Computed properties of SiCAs2 (Pmn21)

SiCAs2 was modelled from CN (Pnnm) by replacing 50% of the C by Si in an ordered pattern, then replacing N by As.

How was it computed?
Structure relaxed by r2SCAN+D3(BJ) in the program VASP. Also run on that structure: HLE17 (VASP). Relaxed separately: rev-vdW-DF2 (VASP).

Computing times, on virtual CPUs of a shared Intel Xeon server
Method | k-points | One run
r2SCAN+D3(BJ) (VASP) | 7×5×12 | not given
r2SCAN+D3(BJ) (GPAW) | 7×5×12 | 4.2 min on 8 CPUs
rev-vdW-DF2 (VASP) | 7×5×12 | not given
r2SCAN+D3(BJ) (GPAW, second run) | 7×5×12 | 3.4 min on 8 CPUs
HLE17 (VASP) | 7×5×12 | not given
HSE06+D3(BJ) (VASP) | 8×6×12 | not given
One run is the wall time to compute the 8-atom cell from scratch, at fixed geometry with those k-points, plus any analysis of its bands, orbitals and charges, which differs between methods. HSE06+D3(BJ) (VASP) takes its exact exchange from every second k-point along each axis.

A machine-learned potential finds that this structure, once disturbed, distorts and gains at least 43 meV per atom. The formation energy's elemental references include diamond-cubic C. HLE17 is the meta-GGA TPSS with its exchange raised by a quarter and its correlation halved, for band gaps. The density of states is a broadened average over interpolated bands, and can be 20% or more from the value at the Fermi level itself.

Where are the atoms?
The crystal is orthorhombic (Pmn21). Its primitive cell in JSON:
{"lattice_angstrom": [[5.7638, 0.0, 0.0], [0.0, 6.7833, 0.0], [0.0, 0.0, 3.4616]], "species": ["Si", "Si", "C", "C", "As", "As", "As", "As"], "fractional": [[0.0515, 0.1297, 0.0], [0.4485, 0.6297, 0.5], [0.962, 0.8595, 0.0], [0.538, 0.3595, 0.5], [0.1805, 0.6344, 0.0], [0.7447, 0.3764, 0.0], [0.7553, 0.8764, 0.5], [0.3195, 0.1344, 0.5]]}

What does the calculation predict?
Band gap (eV): r2SCAN+D3(BJ) gives 0.00, rev-vdW-DF2 gives 0.00, HLE17 gives 0.21
Formation energy (eV/atom): r2SCAN+D3(BJ) gives 0.531, rev-vdW-DF2 gives 0.553
Volume per atom (Å³): r2SCAN+D3(BJ) gives 16.92, rev-vdW-DF2 gives 17.38
Density of states at E_F (states/eV per atom): r2SCAN+D3(BJ) gives 0.05, rev-vdW-DF2 gives 0.09

It has no band gap in r2SCAN+D3(BJ).

What is known of its stability?
In r2SCAN+D3(BJ) it is unstable against its elements.